Relaxed structures: WGeSi

In WGeSi, one Si atom in 12 was replaced by As or Sn. All runs used one cell of 36 atoms, in which the atoms and the lattice relaxed.

As substituting for Si in WGeSi (Cmcm), 1 in 12, relaxed in PBE (GPAW):
{"group": "Imm2", "cell": {"a": 9.315, "b": 13.99, "c": 8.097}, "sites": [["As", "2b", 0, 0.5, 0.2122], ["Ge", "2a", 0, 0, 0.0405], ["Ge", "2b", 0, 0.5, 0.546], ["Ge", "4c", 0.2499, 0.5, 0.7101], ["Ge", "4d", 0, 0.1665, 0.5398], ["Ge", "4d", 0, 0.3302, 0.0369], ["Ge", "8e", 0.2498, 0.1669, 0.7105], ["Si", "2a", 0, 0, 0.7121], ["Si", "4c", 0.2445, 0, 0.5357], ["Si", "4d", 0, 0.1664, 0.2119], ["Si", "4d", 0, 0.3331, 0.7115], ["Si", "8e", 0.2498, 0.1667, 0.0387], ["W", "2a", 0, 0, 0.3789], ["W", "2b", 0, 0.5, 0.879], ["W", "4c", 0.2491, 0, 0.8708], ["W", "4d", 0, 0.1658, 0.8794], ["W", "4d", 0, 0.3328, 0.3799], ["W", "8e", 0.25, 0.1665, 0.3706]]}

Sn substituting for Si in WGeSi (Cmcm), 1 in 12, relaxed in PBE (GPAW):
{"group": "Imm2", "cell": {"a": 9.344, "b": 14.032, "c": 8.139}, "sites": [["Ge", "2a", 0, 0, 0.0425], ["Ge", "2b", 0, 0.5, 0.542], ["Ge", "4c", 0.2497, 0.5, 0.7091], ["Ge", "4d", 0, 0.1657, 0.5415], ["Ge", "4d", 0, 0.3286, 0.0344], ["Ge", "8e", 0.2496, 0.3335, 0.2116], ["Si", "2a", 0, 0, 0.7126], ["Si", "4c", 0.2425, 0, 0.5335], ["Si", "4d", 0, 0.166, 0.2125], ["Si", "4d", 0, 0.3327, 0.7107], ["Si", "8e", 0.2496, 0.1669, 0.0395], ["Sn", "2b", 0, 0.5, 0.2055], ["W", "2a", 0, 0, 0.379], ["W", "2b", 0, 0.5, 0.8693], ["W", "4c", 0.2423, 0, 0.875], ["W", "4d", 0, 0.1658, 0.8799], ["W", "4d", 0, 0.3287, 0.385], ["W", "8e", 0.2496, 0.1666, 0.3704]]}
